Relaxed structures: MgBeZn2O4

In MgBeZn2O4, every O atom was replaced by S or Se. Each began in the structure of MgBeZn2O4, and the atoms and the lattice relaxed within its symmetry.

MgBeZn2O4 (I-42m), relaxed in PBEsol (VASP):
{"group": "I-42m", "cell": {"a": 4.399, "c": 8.576}, "sites": [["Be", "2b", 0, 0, 0.5], ["Mg", "2a", 0, 0, 0], ["O", "8i", 0.2209, 0.2209, 0.6111], ["Zn", "4d", 0, 0.5, 0.25]]}

MgBeZn2O4 (I-42m), relaxed in rMS-RPBEl (VASP):
{"group": "I-42m", "cell": {"a": 4.439, "c": 8.725}, "sites": [["Be", "2b", 0, 0, 0.5], ["Mg", "2a", 0, 0, 0], ["O", "8i", 0.2212, 0.2212, 0.6108], ["Zn", "4d", 0, 0.5, 0.25]]}

MgBeZn2O4 (I-42m), relaxed in N12-SX (VASP):
{"group": "I-42m", "cell": {"a": 4.393, "c": 8.632}, "sites": [["Be", "2b", 0, 0, 0.5], ["Mg", "2a", 0, 0, 0], ["O", "8i", 0.222, 0.222, 0.6107], ["Zn", "4d", 0, 0.5, 0.25]]}

MgBeZn2S4 (I-42m), relaxed in N12-SX (VASP):
{"group": "I-42m", "cell": {"a": 5.372, "c": 10.434}, "sites": [["Be", "2b", 0, 0, 0.5], ["Mg", "2a", 0, 0, 0], ["S", "8i", 0.2257, 0.2257, 0.6202], ["Zn", "4d", 0, 0.5, 0.25]]}

MgBeZn2S4 (I-42m), relaxed in HSE06 (VASP):
{"group": "I-42m", "cell": {"a": 5.384, "c": 10.456}, "sites": [["Be", "2b", 0, 0, 0.5], ["Mg", "2a", 0, 0, 0], ["S", "8i", 0.2252, 0.2252, 0.6198], ["Zn", "4d", 0, 0.5, 0.25]]}

MgBeZn2Se4 (I-42m), relaxed in r2SCAN (VASP):
{"group": "I-42m", "cell": {"a": 5.658, "c": 11.011}, "sites": [["Be", "2b", 0, 0, 0.5], ["Mg", "2a", 0, 0, 0], ["Se", "8i", 0.2272, 0.2272, 0.6212], ["Zn", "4d", 0, 0.5, 0.25]]}

MgBeZn2Se4 (I-42m), relaxed in rMS-RPBEl (VASP):
{"group": "I-42m", "cell": {"a": 5.706, "c": 11.141}, "sites": [["Be", "2b", 0, 0, 0.5], ["Mg", "2a", 0, 0, 0], ["Se", "8i", 0.2263, 0.2263, 0.6214], ["Zn", "4d", 0, 0.5, 0.25]]}

MgBeZn2Se4 (I-42m), relaxed in N12-SX (VASP):
{"group": "I-42m", "cell": {"a": 5.661, "c": 11.027}, "sites": [["Be", "2b", 0, 0, 0.5], ["Mg", "2a", 0, 0, 0], ["Se", "8i", 0.2268, 0.2268, 0.6207], ["Zn", "4d", 0, 0.5, 0.25]]}

MgBeZn2Se4 (I-42m), relaxed in HSE06 (VASP):
{"group": "I-42m", "cell": {"a": 5.667, "c": 11.041}, "sites": [["Be", "2b", 0, 0, 0.5], ["Mg", "2a", 0, 0, 0], ["Se", "8i", 0.2264, 0.2264, 0.6204], ["Zn", "4d", 0, 0.5, 0.25]]}
